Relaxed structures: Sn3PbTe4

In Sn3PbTe4, one Te atom in 16 (next to 6 Sn) was replaced by P, As or Sb. All runs used one cell of 32 atoms, in which the atoms and the lattice relaxed.

P substituting for Te (next to 6 Sn) in Sn3PbTe4 (Pm-3m), 1 in 16, relaxed in PBE:
{"group": "Im-3m", "cell": {"a": 12.802}, "sites": [["P", "2a", 0, 0, 0], ["Pb", "8c", 0.25, 0.25, 0.25], ["Sn", "12d", 0, 0.25, 0.5], ["Sn", "12e", 0, 0, 0.2296], ["Te", "6b", 0, 0, 0.5], ["Te", "24h", 0, 0.2499, 0.2499]]}

As substituting for Te (next to 6 Sn) in Sn3PbTe4 (Pm-3m), 1 in 16, relaxed in PBE:
{"group": "Im-3m", "cell": {"a": 12.818}, "sites": [["As", "2a", 0, 0, 0], ["Pb", "8c", 0.25, 0.25, 0.25], ["Sn", "12d", 0, 0.25, 0.5], ["Sn", "12e", 0, 0, 0.2349], ["Te", "6b", 0, 0, 0.5], ["Te", "24h", 0, 0.25, 0.25]]}

Sb substituting for Te (next to 6 Sn) in Sn3PbTe4 (Pm-3m), 1 in 16, relaxed in PBE:
{"group": "Im-3m", "cell": {"a": 12.865}, "sites": [["Pb", "8c", 0.25, 0.25, 0.25], ["Sb", "2a", 0, 0, 0], ["Sn", "12d", 0, 0.25, 0.5], ["Sn", "12e", 0, 0, 0.2441], ["Te", "6b", 0, 0, 0.5], ["Te", "24h", 0, 0.2501, 0.2501]]}
